Magnetic moments of Gd2CdP2 (Cmc21)

The starting structure is that of Ba2CdAs2 (Cmc21), with Ba replaced by Gd, and As replaced by P.

Method
VASP relaxed the atoms and the lattice in PBE+U, with PBE PAW potentials (P, Cd, Gd), a 520 eV cutoff, Gaussian smearing of 0.1 eV, U = 6 eV on Gd f and 7×4×2 k-points along the computed cell's own vectors. The spins are collinear and spin–orbit coupling is left out, so no moment has an orbital part. An atom's moment is the part within a sphere round it, so the atoms' moments needn't add up to the cell's. In a test, a search of spin orders like the one below ended with antiparallel spins for three in four known antiferromagnets, and with parallel ones for seven in eight ferromagnets.

Computing times, on virtual CPUs of a shared server
Method | k-points | Work | Runs | Total CPU time
PBE+U (VASP) | 7×4×2 | 1 cell of 20 atoms, relaxed | 11 | 60 h
A total includes any relaxation, mostly from another method's geometry, and further runs for band edges, spin states, other properties or references, whose cells and meshes can differ.

The atoms moved far, or the cell changed much in shape, as it relaxed. So its bonds may not be those of the starting structure. The PBE+U formation energy is against the pure elements, each relaxed by the same method, and has no fitted corrections. In a test on known compounds, such values lay typically 0.05 eV per atom from measured enthalpies, and over 0.18 in one case of ten. It doesn't show whether the crystal is stable against other compounds.

Structure
The crystal is orthorhombic (Cmc21). Its 20-atom cell in extended XYZ format, in Å:
20
Lattice="3.9899 0 0 0 0 6.3797 0 -17.9596 0" pbc="T T T"
P 0 -1.474 2.975
P 1.995 -7.506 6.165
P 0 -5.622 2.574
P 1.995 -3.358 5.764
P 1.995 -10.453 2.975
P 0 -16.486 6.165
P 1.995 -14.601 2.574
P 0 -12.338 5.764
Cd 0 -2.037 0.417
Cd 1.995 -6.943 3.607
Cd 1.995 -11.017 0.417
Cd 0 -15.922 3.607
Gd 0 -5.427 6.034
Gd 1.995 -3.553 2.845
Gd 0 -8.57 1.614
Gd 1.995 -0.41 4.804
Gd 1.995 -14.406 6.034
Gd 0 -12.533 2.845
Gd 1.995 -17.55 1.614
Gd 0 -9.39 4.804

Spin moments in μB, in the same order of atoms:
PBE+U: 0.05 −0.05 0.00 0.00 −0.05 0.05 0.00 0.00 0.00 0.00 0.00 0.00 6.91 −6.91 7.00 −7.00 −6.91 6.91 −7.00 7.00

Results
Net spin moment of the 20-atom cell: PBE+U gives 0.00 μB
Formation energy: PBE+U gives −0.898 eV/atom
Volume: PBE+U gives 22.86 Å³ per atom

In PBE+U the state given has antiparallel spins that cancel, and no gap or one of under 0.1 eV. Its spins started with sizes of 7 μB on Gd. The cell was doubled to hold this order. The crystal was first relaxed from a start with parallel spins, and two other patterns of signs were then tried at that geometry. The lower lay 2 meV per atom of Gd below the first state, so it was relaxed in its turn and is the one given. The first had parallel spins, with a net moment of 58.34 μB for this cell. So small a difference leaves the true order open. The relaxation kept the symmetry of the atoms and their starting spins. Any distortions of under 0.02 Å were then averaged out.